MoReSe3Te (P3m1)

The starting structure is that of MoSe2 (P6_3/mmc), with 1/4 of the Se replaced by Te and 1/2 of the Mo replaced by Re in one ordered arrangement.

Structure relaxed by rev-vdW-DF2 in the program VASP. Also run on that structure: r2SCAN (VASP).

Computing times, on virtual CPUs of a shared AMD EPYC server
Method | k-points | One run
rev-vdW-DF2 (VASP) | 12×12×3 | 2.9 min on 8 CPUs
r2SCAN (VASP) | 12×12×3 | 13 min on 2 CPUs
One run is the wall time to compute the 6-atom cell from scratch, at fixed geometry with those k-points, plus any analysis of its bands, orbitals and charges, which differs between methods.

A machine-learned potential finds that this structure, once disturbed, distorts and gains at least 35 meV per atom. The density of states is a broadened average over interpolated bands, and can be 20% or more from the value at the Fermi level itself. The spins were started parallel, and another order may lie lower. The k-mesh alone can make changes of about 3% in the density of states, so its trend here is hardly resolved.

The crystal is trigonal (P3m1). Its primitive cell in POSCAR format:
MoReSe3Te
1.0
3.4113 0 0
-1.7057 2.9543 0
0 0 12.9836
Se Mo Te Re
3 1 1 1
Direct
0.6667 0.3333 0.867
0 0 0.3864
0.6667 0.3333 0.6235
0.6667 0.3333 0.2613
0 0 0.1165
0 0 0.7453

Property | rev-vdW-DF2 | r2SCAN
Formation energy (eV/atom) | −0.260 | n/a
Spin moment per atom (μB) | 0.00 | 0.14
Volume per atom (Å³) | 21.81 | n/a
Density of states at E_F (states/eV per atom) | 0.57 | 0.36

It has no band gap in rev-vdW-DF2, and the states at the Fermi level are mainly Re d.